Relaxed structures: Ca5Cu2Cd

One point defect at a time was put into Ca5Cu2Cd: Cu vacancy; Cd vacancy. The perfect cell has 32 atoms. Its lattice was held, and the atoms relaxed.

Ca5Cu2Cd (I4/mcm), relaxed in r2SCAN:
{"group": "I4/mcm", "cell": {"a": 7.885, "c": 14.762}, "sites": [["Ca", "4c", 0, 0, 0], ["Ca", "16l", 0.1699, 0.3301, 0.1394], ["Cd", "4a", 0, 0, 0.25], ["Cu", "8h", 0.1103, 0.3897, 0.5]]}

Ca5Cu2Cd (I4/mcm), relaxed in PBEsol:
{"group": "I4/mcm", "cell": {"a": 7.791, "c": 14.512}, "sites": [["Ca", "4c", 0, 0, 0], ["Ca", "16l", 0.1693, 0.3307, 0.1392], ["Cd", "4a", 0, 0, 0.25], ["Cu", "8h", 0.1124, 0.3876, 0.5]]}

A neutral Cu vacancy in Ca5Cu2Cd (I4/mcm), 32-atom cell, relaxed in r2SCAN:
{"group": "Cmm2", "cell": {"a": 11.151, "b": 14.762, "c": 11.151}, "sites": [["Ca", "4d", 0.2456, 0, 0.0043], ["Ca", "4d", 0.2493, 0, 0.4985], ["Ca", "4e", 0, 0.1394, 0.5815], ["Ca", "4e", 0, 0.1401, 0.9189], ["Ca", "4e", 0, 0.3572, 0.0852], ["Ca", "4e", 0, 0.3606, 0.42], ["Ca", "8f", 0.169, 0.3626, 0.7491], ["Ca", "8f", 0.1693, 0.14, 0.2504], ["Cd", "4c", 0.25, 0.25, 0.5009], ["Cd", "4c", 0.25, 0.25, 0.9988], ["Cu", "2a", 0, 0, 0.1399], ["Cu", "2a", 0, 0, 0.3606], ["Cu", "2b", 0, 0.5, 0.6254], ["Cu", "4d", 0.1103, 0.5, 0.2472], ["Cu", "4d", 0.1114, 0, 0.7515]]}

A neutral Cu vacancy in Ca5Cu2Cd (I4/mcm), 32-atom cell, relaxed in PBEsol:
{"group": "Cmm2", "cell": {"a": 11.018, "b": 14.512, "c": 11.018}, "sites": [["Ca", "4d", 0.2457, 0, 0.0039], ["Ca", "4d", 0.2495, 0, 0.4989], ["Ca", "4e", 0, 0.1391, 0.5819], ["Ca", "4e", 0, 0.1399, 0.9186], ["Ca", "4e", 0, 0.3575, 0.0854], ["Ca", "4e", 0, 0.3606, 0.4192], ["Ca", "8f", 0.1686, 0.3625, 0.7492], ["Ca", "8f", 0.1689, 0.1398, 0.2505], ["Cd", "4c", 0.25, 0.25, 0.5009], ["Cd", "4c", 0.25, 0.25, 0.9989], ["Cu", "2a", 0, 0, 0.1379], ["Cu", "2a", 0, 0, 0.3627], ["Cu", "2b", 0, 0.5, 0.6251], ["Cu", "4d", 0.1123, 0.5, 0.2473], ["Cu", "4d", 0.1134, 0, 0.7515]]}

A neutral Cd vacancy in Ca5Cu2Cd (I4/mcm), 32-atom cell, relaxed in r2SCAN:
{"group": "C222", "cell": {"a": 11.151, "b": 14.762, "c": 11.151}, "sites": [["Ca", "4g", 0, 0.2595, 0], ["Ca", "4h", 0, 0.2511, 0.5], ["Ca", "8l", 0.0794, 0.1128, 0.25], ["Ca", "8l", 0.0824, 0.3905, 0.251], ["Ca", "8l", 0.2475, 0.1115, 0.9191], ["Ca", "8l", 0.2492, 0.1106, 0.5809], ["Cd", "2b", 0, 0.5, 0], ["Cd", "2c", 0, 0.5, 0.5], ["Cd", "2d", 0, 0, 0.5], ["Cu", "4k", 0.25, 0.25, 0.1374], ["Cu", "4k", 0.25, 0.25, 0.3595], ["Cu", "8l", 0.1389, 0.2503, 0.7517]]}

A neutral Cd vacancy in Ca5Cu2Cd (I4/mcm), 32-atom cell, relaxed in PBEsol:
{"group": "C222", "cell": {"a": 11.018, "b": 14.512, "c": 11.018}, "sites": [["Ca", "4g", 0, 0.2594, 0], ["Ca", "4h", 0, 0.2511, 0.5], ["Ca", "8l", 0.0799, 0.1129, 0.2498], ["Ca", "8l", 0.083, 0.3905, 0.251], ["Ca", "8l", 0.2471, 0.1117, 0.9188], ["Ca", "8l", 0.249, 0.1107, 0.5815], ["Cd", "2b", 0, 0.5, 0], ["Cd", "2c", 0, 0.5, 0.5], ["Cd", "2d", 0, 0, 0.5], ["Cu", "4k", 0.25, 0.25, 0.1357], ["Cu", "4k", 0.25, 0.25, 0.3618], ["Cu", "8l", 0.1369, 0.2505, 0.7518]]}
